Relaxed structures: CsGdZnTe3

In CsGdZnTe3, one Te atom in 18 (4-fold site) was replaced by P or I. All runs used one cell of 36 atoms, in which the atoms and the lattice relaxed.

CsGdZnTe3 (Cmcm), spin-polarized, relaxed in PBEsol:
{"group": "Cmcm", "cell": {"a": 4.372, "b": 16.79, "c": 11.582}, "sites": [["Cs", "4c", 0, 0.2535, 0.75], ["Gd", "4a", 0, 0, 0], ["Te", "4c", 0, 0.0612, 0.25], ["Te", "8f", 0, 0.378, 0.0602], ["Zn", "4c", 0, 0.4638, 0.25]]}

CsGdZnTe3 (Cmcm), spin-polarized, relaxed in r2SCAN:
{"group": "Cmcm", "cell": {"a": 4.449, "b": 17.094, "c": 11.808}, "sites": [["Cs", "4c", 0, 0.2551, 0.75], ["Gd", "4a", 0, 0, 0], ["Te", "4c", 0, 0.0581, 0.25], ["Te", "8f", 0, 0.3796, 0.0611], ["Zn", "4c", 0, 0.4622, 0.25]]}

CsGdZnTe3 (Cmcm), spin-polarized, relaxed in HSE06:
{"group": "Cmcm", "cell": {"a": 4.454, "b": 17.209, "c": 11.815}, "sites": [["Cs", "4c", 0, 0.2534, 0.75], ["Gd", "4a", 0, 0, 0], ["Te", "4c", 0, 0.0596, 0.25], ["Te", "8f", 0, 0.3809, 0.0614], ["Zn", "4c", 0, 0.4641, 0.25]]}

CsGdZnTe3 (Cmcm), spin-polarized, relaxed in PBE0:
{"group": "Cmcm", "cell": {"a": 4.451, "b": 17.193, "c": 11.81}, "sites": [["Cs", "4c", 0, 0.2535, 0.75], ["Gd", "4a", 0, 0, 0], ["Te", "4c", 0, 0.0596, 0.25], ["Te", "8f", 0, 0.3808, 0.0614], ["Zn", "4c", 0, 0.464, 0.25]]}

P substituting for Te (4-fold site) in CsGdZnTe3 (Cmcm), 1 in 18, spin-polarized, relaxed in PBEsol:
{"group": "Amm2", "cell": {"a": 11.442, "b": 12.968, "c": 16.783}, "sites": [["Cs", "2a", 0, 0, 0.0785], ["Cs", "2b", 0.5, 0, 0.5897], ["Cs", "4d", 0, 0.1645, 0.5771], ["Cs", "4e", 0.5, 0.1601, 0.0958], ["Gd", "4c", 0.2667, 0, 0.3292], ["Gd", "8f", 0.2512, 0.1674, 0.8337], ["P", "2b", 0.5, 0, 0.2816], ["Te", "2a", 0, 0, 0.3907], ["Te", "4c", 0.1911, 0, 0.7109], ["Te", "4c", 0.3091, 0, 0.9568], ["Te", "4d", 0, 0.1684, 0.8945], ["Te", "4e", 0.5, 0.1695, 0.7732], ["Te", "8f", 0.1921, 0.1677, 0.2087], ["Te", "8f", 0.3104, 0.1663, 0.4564], ["Zn", "2a", 0, 0, 0.7975], ["Zn", "2b", 0.5, 0, 0.8694], ["Zn", "4d", 0, 0.1646, 0.295], ["Zn", "4e", 0.5, 0.1475, 0.3662]]}

P substituting for Te (4-fold site) in CsGdZnTe3 (Cmcm), 1 in 18, spin-polarized, relaxed in r2SCAN:
{"group": "Amm2", "cell": {"a": 11.669, "b": 13.212, "c": 17.101}, "sites": [["Cs", "2a", 0, 0, 0.0766], ["Cs", "2b", 0.5, 0, 0.5915], ["Cs", "4d", 0, 0.1648, 0.5759], ["Cs", "4e", 0.5, 0.1605, 0.0965], ["Gd", "4c", 0.2675, 0, 0.3292], ["Gd", "8f", 0.2515, 0.1674, 0.8335], ["P", "2b", 0.5, 0, 0.2851], ["Te", "2a", 0, 0, 0.3884], ["Te", "4c", 0.1899, 0, 0.7125], ["Te", "4c", 0.3103, 0, 0.9547], ["Te", "4d", 0, 0.1684, 0.8912], ["Te", "4e", 0.5, 0.1693, 0.7759], ["Te", "8f", 0.1909, 0.1672, 0.2107], ["Te", "8f", 0.3113, 0.1663, 0.4547], ["Zn", "2a", 0, 0, 0.796], ["Zn", "2b", 0.5, 0, 0.8702], ["Zn", "4d", 0, 0.1634, 0.2941], ["Zn", "4e", 0.5, 0.1452, 0.3685]]}

I substituting for Te (4-fold site) in CsGdZnTe3 (Cmcm), 1 in 18, spin-polarized, relaxed in PBEsol:
{"group": "Amm2", "cell": {"a": 11.647, "b": 13.226, "c": 16.801}, "sites": [["Cs", "2a", 0, 0, 0.0785], ["Cs", "2b", 0.5, 0, 0.5834], ["Cs", "4d", 0, 0.1683, 0.5804], ["Cs", "4e", 0.5, 0.1659, 0.0876], ["Gd", "4c", 0.2429, 0, 0.3325], ["Gd", "8f", 0.2484, 0.1652, 0.832], ["I", "2b", 0.5, 0, 0.2727], ["Te", "2a", 0, 0, 0.396], ["Te", "4c", 0.1884, 0, 0.7095], ["Te", "4c", 0.3112, 0, 0.9552], ["Te", "4d", 0, 0.1664, 0.8934], ["Te", "4e", 0.5, 0.1627, 0.7703], ["Te", "8f", 0.1887, 0.1661, 0.2107], ["Te", "8f", 0.3098, 0.1668, 0.4547], ["Zn", "2a", 0, 0, 0.796], ["Zn", "2b", 0.5, 0, 0.8704], ["Zn", "4d", 0, 0.1675, 0.2972], ["Zn", "4e", 0.5, 0.1956, 0.3805]]}

I substituting for Te (4-fold site) in CsGdZnTe3 (Cmcm), 1 in 18, spin-polarized, relaxed in r2SCAN:
{"group": "Amm2", "cell": {"a": 11.824, "b": 13.401, "c": 17.155}, "sites": [["Cs", "2a", 0, 0, 0.0777], ["Cs", "2b", 0.5, 0, 0.5845], ["Cs", "4d", 0, 0.1682, 0.5794], ["Cs", "4e", 0.5, 0.166, 0.0889], ["Gd", "4c", 0.2429, 0, 0.3323], ["Gd", "8f", 0.2481, 0.1651, 0.8321], ["I", "2b", 0.5, 0, 0.2728], ["Te", "2a", 0, 0, 0.3927], ["Te", "4c", 0.1877, 0, 0.7114], ["Te", "4c", 0.3119, 0, 0.9533], ["Te", "4d", 0, 0.1663, 0.8906], ["Te", "4e", 0.5, 0.1627, 0.7733], ["Te", "8f", 0.1882, 0.1662, 0.2125], ["Te", "8f", 0.3107, 0.1667, 0.4528], ["Zn", "2a", 0, 0, 0.7948], ["Zn", "2b", 0.5, 0, 0.8715], ["Zn", "4d", 0, 0.1681, 0.2958], ["Zn", "4e", 0.5, 0.1991, 0.3832]]}
